Relaxed structures: MnFeGe

In MnFeGe, every Ge atom was replaced by Si or Ga. Each began in the structure of MnFeGe, and the atoms and the lattice relaxed within its symmetry.

MnFeSi (P63/mmc), held on the lattice of MnFeGe, spin-polarized, relaxed in PBEsol (GPAW):
{"group": "P6_3/mmc", "cell": {"a": 4.054, "c": 4.97}, "sites": [["Fe", "2d", "1/3", "2/3", 0.75], ["Mn", "2a", 0, 0, 0], ["Si", "2c", "1/3", "2/3", 0.25]]}
